Crystal record: PdNiCuIn (Pmmm)

This crystal was derived from PdNiCuSn (Pmmm; itself made from Pd2CuSn by substitution) by replacing Sn by In.

r2SCAN: meta-GGA DFT (our DFT code), gave the structure
HSE06: hybrid DFT (our DFT code), relaxed for itself
SevenNet-0: machine-learned potential, relaxed for itself
LDA: plane-wave DFT (our DFT code), relaxed for itself

Computing times, on virtual CPUs of a shared AMD EPYC server
Method | k-points | One run
r2SCAN (our DFT code) | 10×10×9 | 69 s on 1 CPU
r2SCAN (VASP) | 10×10×9 | not given
LDA (our DFT code) | 10×10×9 | 21 s on 1 CPU
r2SCAN (our DFT code, second run) | 10×10×9 | 39 s on 1 CPU
HSE06 (our DFT code) | 8×8×7 | 81 s on 2 CPUs
SevenNet-0 | n/a | under 1 s on 1 CPU
One run is the wall time to compute the 4-atom cell from scratch, at fixed geometry with those k-points, plus any analysis of its bands, orbitals and charges, which differs between methods.

The properties listed below are for a state with no moment on Ni. The Fermi velocity is from interpolated bands, which at times puts it 10 to 20% too low. HSE06 tends to make a metal's bands too wide and its moments too large, so a GGA is often nearer to measurement. The density of states is a broadened average over interpolated bands, and can be 20% or more from the value at the Fermi level itself.

The crystal is orthorhombic (Pmmm). Its primitive cell in POSCAR format:
PdNiCuIn
1.0
0 -3.6757 0
0 0 3.8446
-3.994 0 0
Ni Cu Pd In
1 1 1 1
Direct
0.5 0.5 0
0 0.5 0.5
0.5 0 0.5
0 0 0

Property | r2SCAN | HSE06 | SevenNet-0 | LDA
Formation energy (eV/atom) | −0.217 | −0.304 | −0.197 | −0.232
Volume per atom (Å³) | 14.11 | 14.28 | 14.56 | 13.44
Bulk modulus (GPa) | n/a | 143 | 140 | 181
Density of states at E_F (states/eV per atom) | 0.30 | 0.24 | n/a | 0.29
Shear modulus (GPa) | n/a | 59 | 31 | 70
Debye temperature from elasticity (K) | n/a | 333 | 247 | 361
Highest phonon at Γ (cm⁻¹) | n/a | 221 | 215 | 242
Mean Fermi velocity (10⁵ m/s) | 5.1 | 6.1 | n/a | 5.1

It has no band gap in r2SCAN. It has none in HSE06 either.

At 0 K, LDA finds no imaginary vibration at the zone centre, though SevenNet-0 finds it unstable, with imaginary vibration in a supercell of 32 atoms (down to 27i cm⁻¹).